Zr2TiVSi8 (P2)

Zr2TiVSi8 was modelled from Zr2TiTaSi8 (P2; itself made from TiSi2 by substitution) by replacing Ta by V.

Method
The geometry is from PBEsol (VASP, 500 eV cutoff) under symmetry constraints. Values from the machine-learned potential MACE-MPA-0 follow a separate relaxation.

Computing times, on virtual CPUs of a shared server
Method | k-points | One run
PBEsol (VASP) | 8×4×8 | 2.9 min on 6 CPUs
MACE-MPA-0 | n/a | under 1 s on 1 CPU
One run is the wall time to compute the 12-atom cell from scratch, at fixed geometry with those k-points, plus any analysis of its bands, orbitals and charges, which differs between methods.

The density of states is a broadened average over interpolated bands, and can be 20% or more from the value at the Fermi level itself.

Structure
data_Zr2TiVSi8
_symmetry_space_group_name_H-M 'P2'
_symmetry_Int_Tables_number 3
_cell_length_a 4.839
_cell_length_b 8.649
_cell_length_c 4.84
_cell_angle_alpha 90
_cell_angle_beta 119.35
_cell_angle_gamma 90
loop_
_atom_site_label
_atom_site_fract_x
_atom_site_fract_y
_atom_site_fract_z
Si1 0.6566 0.5056 0.331
Si2 0.155 0.7413 0.3328
Si3 0.8384 0.9934 0.1571
Si4 0.3369 0.2595 0.156
Ti1 0.5 0.7479 0
Zr1 0 0.2524 0.5
Zr2 0.5 0.9985 0.5
V1 0 0.5017 0

Properties
Method | Formation energy (eV/atom) | Volume per atom (Å³) | Bulk modulus (GPa) | Density of states within 0.4 eV of E_F (states/eV per atom)
PBEsol | −0.602 | 14.71 | n/a | 0.31
MACE-MPA-0 | −0.474 | 14.89 | 149 | n/a

It has no band gap in PBEsol.

Stability
At 0 K, MACE-MPA-0 finds no imaginary vibration in a supercell of 48 atoms.